Relaxed structures: SnGeBi4Te8

Sheets with different numbers of (100) layers were taken from layered SnGeBi4Te8, stacked as in the bulk. Indices refer to the conventional cell of the ordered crystal (C2/m). On the hexagonal axes of the simpler crystal in which Ge and Sn aren't told apart, (100) is of the type {0001}. Each sheet stands free in vacuum, and its atoms and in-plane lattice relaxed.

A sheet of SnGeBi4Te8 (P-1), 1 layer, relaxed in rVV10:
14
Lattice="4.4406 0 0 -0.0001 7.7047 0 0 0 24.2774" pbc="T T F"
Te 0 0.028 6.502
Te 2.22 3.818 6.46
Bi 2.22 1.296 8.244
Bi 0 5.123 8.193
Te 2.22 6.345 10.309
Te 0 2.647 10.371
Sn 0 0 12.139
Ge 2.22 3.852 12.139
Te 0 5.058 13.907
Te 2.22 1.36 13.969
Bi 2.22 6.409 16.034
Bi 0 2.582 16.084
Te 2.22 3.887 17.817
Te 0 7.677 17.775

A sheet of SnGeBi4Te8 (P-1), 2 layers, relaxed in rVV10:
28
Lattice="4.4552 0 0 -0.0001 7.7318 0 0 0 38.3142" pbc="T T F"
Te 4.453 0.018 6.501
Te 2.226 3.819 6.459
Bi 2.226 1.279 8.237
Bi 4.453 5.121 8.181
Te 2.226 6.36 10.29
Te 4.453 2.649 10.359
Ge 2.226 3.831 12.12
Sn 4.453 7.704 12.106
Te 2.226 1.358 13.936
Te 4.453 5.074 13.886
Bi 4.453 2.572 16.03
Bi 2.226 6.412 16.002
Te 2.226 3.88 17.777
Te 4.453 7.704 17.751
Te 4.453 5.156 20.537
Te 2.226 1.331 20.563
Bi 4.453 2.623 22.312
Bi 2.226 6.464 22.284
Te 2.226 3.962 24.428
Te 4.453 7.677 24.378
Sn 2.226 1.331 26.208
Ge 4.453 5.204 26.195
Te 4.453 2.675 28.024
Te 2.226 6.387 27.955
Bi 4.453 0.025 30.077
Bi 2.226 3.914 30.133
Te 2.226 1.286 31.813
Te 4.453 5.217 31.855
